Tetragonal Ag2Ru5 from first principles

This crystal was built from Ag2Cu5 (I4/mmm) by replacing Cu by Ru.

Method
Structure relaxed by PBEsol in our DFT code. Relaxed separately: the hybrid HSE06 (our DFT code), the machine-learned potential MACE-MPA-0 and r2SCAN (our DFT code).

Computing times, on virtual CPUs of a shared Intel Xeon server
Method | k-points | One run
PBEsol (our DFT code) | 13×13×13 | 2.8 min on 1 CPU
rMS-RPBEl (VASP) | 13×13×13 | not given
r2SCAN (our DFT code) | 13×13×13 | 2 min on 1 CPU
HSE06 (our DFT code) | 11×11×11 | 71 s on 16 CPUs
MACE-MPA-0 | n/a | under 1 s on 1 CPU
PBEsol+DMFT (w2dynamics) | 14×14×14 | not given
One run is the wall time to compute the 7-atom cell from scratch, at fixed geometry with those k-points, plus any analysis of its bands, orbitals and charges, which differs between methods. DMFT's k-points and times are for primitive cells, which can have fewer atoms, and one run covers its bands and all the iterations of its loop.

HSE06 tends to make a metal's bands too wide and its moments too large, so a GGA is often nearer to measurement. The density of states is a broadened average over interpolated bands, and can be 20% or more from the value at the Fermi level itself.

Structure
data_Ag2Ru5
_symmetry_space_group_name_H-M 'I4/mmm'
_symmetry_Int_Tables_number 139
_cell_length_a 2.694
_cell_length_b 2.694
_cell_length_c 27.566
_cell_angle_alpha 90
_cell_angle_beta 90
_cell_angle_gamma 90
loop_
_atom_site_label
_atom_site_fract_x
_atom_site_fract_y
_atom_site_fract_z
Ru1 0 0 0
Ru2 0 0 0.1328
Ru3 0 0 0.4312
Ag1 0 0 0.2898

Stability
At 0 K, PBEsol finds no imaginary vibration at the zone centre. In PBEsol it is unstable against its elements.

Properties
Formation energy (eV/atom): PBEsol gives 0.236, HSE06 gives 0.291, MACE-MPA-0 gives 0.230, r2SCAN gives 0.246
Volume per atom (Å³): PBEsol gives 14.29, HSE06 gives 14.45, MACE-MPA-0 gives 15.07, r2SCAN gives 14.58
Bulk modulus (GPa): PBEsol gives 232, MACE-MPA-0 gives 179, r2SCAN gives 213
Density of states at E_F (states/eV per atom): PBEsol gives 1.03, HSE06 gives 0.76, r2SCAN gives 1.01
Shear modulus (GPa): PBEsol gives 114, MACE-MPA-0 gives 94, r2SCAN gives 104
Debye temperature from elasticity (K): PBEsol gives 422, MACE-MPA-0 gives 387, r2SCAN gives 405
Highest phonon at Γ (cm⁻¹): PBEsol gives 230, MACE-MPA-0 gives 185, r2SCAN gives 224

It has no band gap in PBEsol, and the states at the Fermi level are mainly Ru d. It has none in HSE06 either. Dynamical mean-field theory (PBEsol+DMFT in w2dynamics; U = 4.7 eV and J = 0.62 eV on Ru d) describes the paramagnet at 600 K. Such results depend on U and J. The paramagnet is a Fermi liquid. It has a mass enhancement of 1.2 and no large unscreened d moment.